Trigonal KLiS2 from first principles

KLiS2 was derived from NaLiS2 (P3m1; itself made from NaS by substitution) by rearranging the Li and Na atoms into a pattern of space group P3m1, then replacing Na by K.

How was it computed?
VASP relaxed the cell in PBE, with PBE PAW potentials (Li_sv, S, K_sv), a 520 eV cutoff, Gaussian smearing of 0.02 eV. That geometry also served for the hybrid HSE06@PBE (GPAW).

Computing times, on virtual CPUs of a shared server
Method | k-points | One run
PBE (VASP) | 7×7×1 | not given
HSE06@PBE (GPAW) | 4×4×1 | 2.3 min on 4 CPUs
One run is the wall time to compute the 16-atom cell from scratch, at fixed geometry with those k-points, plus any analysis of its bands, orbitals and charges, which differs between methods.

A machine-learned potential finds that this structure, once disturbed, distorts and gains at least 69 meV per atom. The formation energy's elemental references include the S8 molecule.

Where are the atoms?
The crystal is trigonal (P3m1). Its primitive cell in POSCAR format:
KLiS2
1.0
2.2564 -3.9083 0
2.2564 3.9083 0
0 0 22.5493
Li K S
4 4 8
Direct
0 0 0.2528
0.3333 0.6667 0.3576
0.3333 0.6667 0.8813
0.6667 0.3333 0.6195
0 0 0.7503
0 0 0.0121
0 0 0.4886
0.6667 0.3333 0.1465
0.6667 0.3333 0.3093
0.6667 0.3333 0.8339
0.3333 0.6667 0.0976
0.3333 0.6667 0.5721
0.3333 0.6667 0.195
0.3333 0.6667 0.6665
0.6667 0.3333 0.4044
0.6667 0.3333 0.9283

What does the calculation predict?
Property | PBE | HSE06@PBE
Band gap (eV) | 1.20 | 2.20
Formation energy (eV/atom) | −0.835 | n/a
Volume per atom (Å³) | 24.86 | n/a
Harmonic-mean electron mass (m_e) | 0.511 | n/a

In PBE the gap is direct; the valence edge is mainly S p; the conduction edge is mainly S p and S s.

What is known of its stability?
At 0 K, the machine-learned potential SevenNet-0+D3(BJ) finds it unstable, with imaginary vibration at the zone centre (down to 93i cm⁻¹).